Tetragonal HfV2WO10 from first principles

The starting structure is that of NbVO5 (P4/n), with Nb replaced by equal parts of Hf and W in one ordered arrangement.

Method
Structure relaxed by r2SCAN in the program VASP. Relaxed separately: the hybrid HSE06 (VASP) and PBEsol (GPAW).

Computing times, on virtual CPUs of a shared Intel Xeon server
Method | k-points | One run
r2SCAN (VASP) | 4×4×7 | not given
PBEsol (GPAW) | 4×4×7 | 2.9 min on 4 CPUs
mBJ (VASP) | 4×4×7 | not given
mTASK (VASP) | 4×4×7 | not given
HSE06 (VASP) | 2×2×3 | not given
r2SCANh (VASP) | 2×2×4 | not given
One run is the wall time to compute the 14-atom cell from scratch, at fixed geometry with those k-points, plus any analysis of its bands, orbitals and charges, which differs between methods. Semilocal runs correct the energies, forces and stresses of HSE06 (VASP) for a coarse k-mesh, and a single run's time leaves them out.

The relaxed crystal lies within 0.1 Å of the higher symmetry P4mm. In a test of crystals so near a higher symmetry, about one in twenty had stopped over 1 meV per atom short of its minimum. Spin-orbit coupling is left out of the properties listed below, though the crystal holds W. Optical values are for the mean permittivity over polarisations, from direct transitions, broadened by 0.1 eV or more, and lack excitons, local fields and phonons. They have a k-mesh of their own (6×6×12), which can leave them a few per cent off. For HSE06 they come from its own bands, often on a coarser mesh. The onset of absorption is not the band gap. In tests on known crystals, it was typically 23% too low in PBEsol and 8% too low in r2SCAN, but 9% too high with the hybrid HSE06. The HSE06 k-mesh is coarse, which can put its gap about 0.1 eV off. A review of the runs doubts the volume per atom, band gap and onset of strong absorption (10 per μm) from r2SCAN (VASP), mBJ (VASP), mTASK (VASP) and r2SCANh (VASP), as the cell's symmetry or starting geometry may have kept it from a lower structure.

Structure
The crystal is tetragonal (P4). Its primitive cell in POSCAR format:
HfV2WO10
1.0
6.8557 0 0
0 6.8557 0
0 0 3.9963
O V Hf W
10 2 1 1
Direct
0.3061 0.9981 0.259
0.498 0.2244 0.7292
0.5 0.5 0.2351
0.502 0.7756 0.7292
0.6939 0.0019 0.259
0.7756 0.498 0.7292
0.9981 0.6939 0.259
0 0 0.7526
0.0019 0.3061 0.259
0.2244 0.502 0.7292
0.5 0 0.5091
0 0.5 0.5091
0 0 0.2463
0.5 0.5 0.795

Properties
Band gap (eV): r2SCAN gives 1.31, HSE06 gives 2.45, PBEsol gives 1.02
Formation energy (eV/atom): r2SCAN gives −2.717, HSE06 gives −2.575, PBEsol gives −2.475
Volume per atom (Å³): r2SCAN gives 13.42, HSE06 gives 13.38, PBEsol gives 13.45
Onset of strong absorption (10 per μm), in eV: r2SCAN gives 3.35, HSE06 gives 4.50, PBEsol gives 3.08

In r2SCAN the gap is indirect; the valence edge is mainly O p and Hf p; the conduction edge is mainly V d and W d.

Stability
At 0 K, the machine-learned potential PET-MAD-S 1.6 finds no imaginary vibration in a supercell of 28 atoms.